Relaxed structures: La2AgZn3Ga4

One point defect at a time was put into La2AgZn3Ga4: Zn vacancy (4-fold site); Zn vacancy (5-fold site). The perfect cell has 30 atoms. Its lattice was held, and the atoms relaxed.

La2AgZn3Ga4 (P-4m2), relaxed in r2SCAN:
{"group": "P-4m2", "cell": {"a": 4.343, "c": 10.559}, "sites": [["Ag", "1a", 0, 0, 0], ["Ga", "1c", 0.5, 0.5, 0.5], ["Ga", "1d", 0, 0, 0.5], ["Ga", "2g", 0, 0.5, 0.1348], ["La", "2g", 0, 0.5, 0.7461], ["Zn", "1b", 0.5, 0.5, 0], ["Zn", "2g", 0, 0.5, 0.3688]]}

La2AgZn3Ga4 (P-4m2), relaxed in PBEsol:
{"group": "P-4m2", "cell": {"a": 4.297, "c": 10.479}, "sites": [["Ag", "1a", 0, 0, 0], ["Ga", "1c", 0.5, 0.5, 0.5], ["Ga", "1d", 0, 0, 0.5], ["Ga", "2g", 0, 0.5, 0.1352], ["La", "2g", 0, 0.5, 0.7461], ["Zn", "1b", 0.5, 0.5, 0], ["Zn", "2g", 0, 0.5, 0.3683]]}

A neutral Zn vacancy (4-fold site) in La2AgZn3Ga4 (P-4m2), 30-atom cell, relaxed in r2SCAN:
{"group": "C222", "cell": {"a": 6.142, "b": 18.426, "c": 10.559}, "sites": [["Ag", "2a", 0, 0, 0], ["Ag", "4g", 0, 0.3303, 0], ["Ga", "2c", 0, 0.5, 0.5], ["Ga", "2d", 0, 0, 0.5], ["Ga", "4h", 0, 0.1634, 0.5], ["Ga", "4h", 0, 0.3366, 0.5], ["Ga", "4k", 0.25, 0.25, 0.1404], ["Ga", "8l", 0.2499, 0.4154, 0.8731], ["La", "4k", 0.25, 0.25, 0.7433], ["La", "8l", 0.2498, 0.0836, 0.2484], ["Zn", "4g", 0, 0.1707, 0], ["Zn", "4k", 0.25, 0.25, 0.3742], ["Zn", "8l", 0.249, 0.4184, 0.6364]]}

A neutral Zn vacancy (4-fold site) in La2AgZn3Ga4 (P-4m2), 30-atom cell, relaxed in PBEsol:
{"group": "C222", "cell": {"a": 6.077, "b": 18.23, "c": 10.479}, "sites": [["Ag", "2a", 0, 0, 0], ["Ag", "4g", 0, 0.3288, 0], ["Ga", "2c", 0, 0.5, 0.5], ["Ga", "2d", 0, 0, 0.5], ["Ga", "4h", 0, 0.1627, 0.5], ["Ga", "4h", 0, 0.3373, 0.5], ["Ga", "4k", 0.25, 0.25, 0.1421], ["Ga", "8l", 0.2425, 0.4172, 0.8751], ["La", "4k", 0.25, 0.25, 0.7424], ["La", "8l", 0.2477, 0.0839, 0.2487], ["Zn", "4g", 0, 0.1702, 0], ["Zn", "4k", 0.25, 0.25, 0.3752], ["Zn", "8l", 0.2484, 0.4186, 0.6384]]}

A neutral Zn vacancy (5-fold site) in La2AgZn3Ga4 (P-4m2), 30-atom cell, relaxed in r2SCAN:
29
Lattice="4.3432 4.3432 0 -4.3432 8.6863 0 0 0 10.5593" pbc="T T T"
Zn -2.172 6.515 0
Ag 0 8.686 0.005
Ga -2.164 4.338 1.424
Ga 2.172 4.343 1.424
Ga -2.179 8.692 1.424
La 0 2.172 2.616
La -0.016 6.524 2.688
La 0.016 10.849 2.688
Zn -2.145 4.306 3.913
Zn -2.198 8.723 3.913
Zn 2.172 4.343 3.956
Ga -2.172 6.515 5.25
Ga 0 8.686 5.252
Ga 0.013 0.195 5.382
Ga 1.967 2.16 5.396
Ga -0.013 4.148 5.382
Ga 2.376 6.526 5.396
Zn 0.058 6.456 6.593
Zn -0.058 10.917 6.593
La 2.172 4.343 7.893
La -2.148 8.665 7.86
La 2.148 8.708 7.86
Ga 0 2.172 9.052
Ga -0.01 6.526 9.099
Ga 0.01 10.847 9.099
Ag -0.003 4.342 10.53
Zn 2.159 6.521 10.532
Ag -4.341 8.687 10.53
Zn -2.159 10.852 10.532

A neutral Zn vacancy (5-fold site) in La2AgZn3Ga4 (P-4m2), 30-atom cell, relaxed in PBEsol:
29
Lattice="4.2968 4.2968 0 -4.2968 8.5937 0 0 0 10.4793" pbc="T T T"
Zn -2.148 6.445 0.006
Ag 0 8.594 0.011
Ga -2.134 4.287 1.417
Ga 2.148 4.297 1.421
Ga -2.163 8.603 1.417
La 0 2.148 2.624
La -0.016 6.453 2.656
La 0.016 10.734 2.656
Zn -2.121 4.259 3.883
Zn 2.148 4.297 3.929
Zn -2.176 8.631 3.883
Ga -2.148 6.445 5.215
Ga 0 8.594 5.221
Ga 0.013 0.189 5.367
Ga 1.949 2.136 5.379
Ga -0.013 4.108 5.367
Ga 2.348 6.458 5.379
Zn 0.053 6.392 6.566
Zn -0.053 10.796 6.566
La 2.148 4.297 7.83
La -2.112 8.558 7.816
La 2.112 8.629 7.816
Ga 0 2.148 8.791
Ga 0.007 6.435 9.053
Ga -0.007 10.752 9.053
Ag -0.001 0.068 10.432
Zn 2.099 2.148 10.434
Ag 0.001 4.229 10.432
Zn 2.198 6.446 10.434
